Tetragonal Y4Ag3Zn from first principles

The starting structure is a calculated one from the Alexandria database (agm005924695).

Method
The geometry is from r2SCAN (our DFT code, 500 eV cutoff) under symmetry constraints. Single-point runs followed with the hybrid HSE06 (our DFT code). Values from PBEsol (our DFT code) and the machine-learned potential PET-OMat-S follow a separate relaxation.

Computing times, on virtual CPUs of a shared AMD EPYC server
Method | k-points | One run
r2SCAN (our DFT code) | 10×10×3 | 51 s on 1 CPU
r2SCAN (VASP) | 10×10×3 | not given
PBEsol (our DFT code) | 10×10×3 | 38 s on 1 CPU
r2SCAN+D3(BJ) (our DFT code) | 10×10×3 | 74 s on 1 CPU
HSE06 (our DFT code) | 10×10×3 | 47 s on 8 CPUs
HISS (our DFT code) | 10×10×3 | 37 s on 8 CPUs
PET-OMat-S | n/a | under 1 s on 1 CPU
One run is the wall time to compute the 8-atom cell from scratch, at fixed geometry with those k-points, plus any analysis of its bands, orbitals and charges, which differs between methods.

HSE06 tends to make a metal's bands too wide and its moments too large, so a GGA is often nearer to measurement. The density of states is a broadened average over interpolated bands, and can be 20% or more from the value at the Fermi level itself.

Structure
The crystal is tetragonal (P4/mmm). Its primitive cell in POSCAR format:
Y4Ag3Zn
1.0
3.6163 0 0
0 3.6163 0
0 0 14.377
Zn Y Ag
1 4 3
Direct
0.5 0.5 0.5
0 0 0.1262
0 0 0.8738
0 0 0.3795
0 0 0.6205
0.5 0.5 0
0.5 0.5 0.2533
0.5 0.5 0.7467

Stability
At 0 K, PBEsol finds no imaginary vibration at the zone centre.

Properties
Formation energy (eV/atom): r2SCAN gives −0.360, PBEsol gives −0.353, PET-OMat-S gives −0.361
Volume per atom (Å³): r2SCAN gives 23.50, PBEsol gives 22.67, PET-OMat-S gives 23.83
Bulk modulus (GPa): PBEsol gives 74, PET-OMat-S gives 63
Density of states at E_F (states/eV per atom): r2SCAN gives 0.63, HSE06 gives 0.54, PBEsol gives 0.71
Highest phonon at Γ (cm⁻¹): PBEsol gives 159, PET-OMat-S gives 142

It has no band gap in r2SCAN. It has none in HSE06 or HISS either.